Relaxed structures: AlAs

Films of AlAs with (110) faces were cut to different thicknesses. Each has the bulk's composition, and bare surfaces. The in-plane lattice was held at the bulk's, and all atoms relaxed.

The (110) surface of AlAs (F-43m), 4.0 Å film, relaxed in PBEsol (GPAW):
4
Lattice="5.6848 0 0 0 4.0198 0 0 0 15.007" pbc="T T F"
As 1.66 0 6.265
Al 2.604 2.01 7.274
Al 5.446 0 7.733
As 4.502 2.01 8.742

The (110) surface of AlAs (F-43m), 8.0 Å film, relaxed in PBEsol (GPAW):
8
Lattice="5.6848 0 0 0 4.0198 0 0 0 19.021" pbc="T T F"
As 1.401 0 6.248
Al 2.541 2.01 7.025
Al 0.168 0 8.376
As 4.417 2.01 8.57
As 1.575 0 10.451
Al 3.01 2.01 10.645
Al 5.383 0 11.996
As 4.244 2.01 12.773

The (110) surface of AlAs (F-43m), 12.0 Å film, relaxed in PBEsol (GPAW):
12
Lattice="5.6848 0 0 0 4.0198 0 0 0 23.0351" pbc="T T F"
As 1.347 0 6.256
Al 2.495 2.01 7.004
Al 0.122 0 8.394
As 4.382 2.01 8.535
As 1.504 0 10.464
Al 2.941 2.01 10.555
Al 0.099 0 12.48
As 4.346 2.01 12.571
As 1.539 0 14.5
Al 2.964 2.01 14.641
Al 5.338 0 16.031
As 4.189 2.01 16.779

The (110) surface of AlAs (F-43m), 16.1 Å film, relaxed in PBEsol (GPAW):
16
Lattice="5.6848 0 0 0 4.0198 0 0 0 27.0491" pbc="T T F"
As 1.321 0 6.256
Al 2.473 2.01 6.997
Al 0.101 0 8.398
As 4.36 2.01 8.526
As 1.477 0 10.473
Al 2.914 2.01 10.54
Al 0.073 0 12.495
As 4.336 2.01 12.542
As 1.494 0 14.507
Al 2.915 2.01 14.554
Al 0.071 0 16.51
As 4.32 2.01 16.576
As 1.517 0 18.523
Al 2.944 2.01 18.651
Al 5.315 0 20.052
As 4.163 2.01 20.793
